Rb2PbCdF6 (P4/mmm)

Rb2PbCdF6 was modelled from Cs2PbCdCl6 (P4/mmm; itself made from CsPbCl3 by substitution) by replacing Cs by Rb, then replacing Cl by F.

How was it computed?
GPAW relaxed the cell in PBEsol, with GPAW's PBE PAW data sets, plane waves to 600 eV, Gaussian smearing of 0.02 eV. A copy was also relaxed with the machine-learned potential PET-MAD-S 1.6.

Computing times, on virtual CPUs of a shared server
Method | k-points | One run
PBEsol (GPAW) | 5×5×3 | 1.7 min on 2 CPUs
PET-MAD-S 1.6 | n/a | under 1 s on 1 CPU
One run is the wall time to compute the 10-atom cell from scratch, at fixed geometry with those k-points, plus any analysis of its bands, orbitals and charges, which differs between methods.

A machine-learned potential finds that this structure, once disturbed, distorts and gains at least 26 meV per atom. Spin-orbit coupling is left out of the properties listed below, though the crystal holds Pb.

Where are the atoms?
The crystal is tetragonal (P4/mmm). Its primitive cell in extended XYZ format, in Å:
10
Lattice="-4.6278 0 0 0 -4.6278 0 0 0 9.1248" pbc="T T T"
F 0 -2.314 0
F -2.314 0 0
F -2.314 -2.314 6.988
F 0 -2.314 4.562
F -2.314 0 4.562
F -2.314 -2.314 2.137
Cd -2.314 -2.314 0
Rb 0 0 7.048
Rb 0 0 2.077
Pb -2.314 -2.314 4.562

What does the calculation predict?
Band gap (eV): PBEsol gives 1.26
Formation energy (eV/atom): PBEsol gives −2.409, PET-MAD-S 1.6 gives −2.686
Volume per atom (Å³): PBEsol gives 19.54, PET-MAD-S 1.6 gives 19.67
Bulk modulus (GPa): PET-MAD-S 1.6 gives 50
Harmonic-mean electron mass (m_e): PBEsol gives 0.547
Harmonic-mean hole mass (m_e): PBEsol gives 0.43

In PBEsol the gap is indirect; the valence edge is mainly F p and Pb s. Local-orbital AM05 in the program SIESTA disagrees on the band gap, giving 1.58 eV.

What is known of its stability?
At 0 K, PET-MAD-S 1.6 finds it unstable, with imaginary vibration at the zone centre (down to 104i cm⁻¹).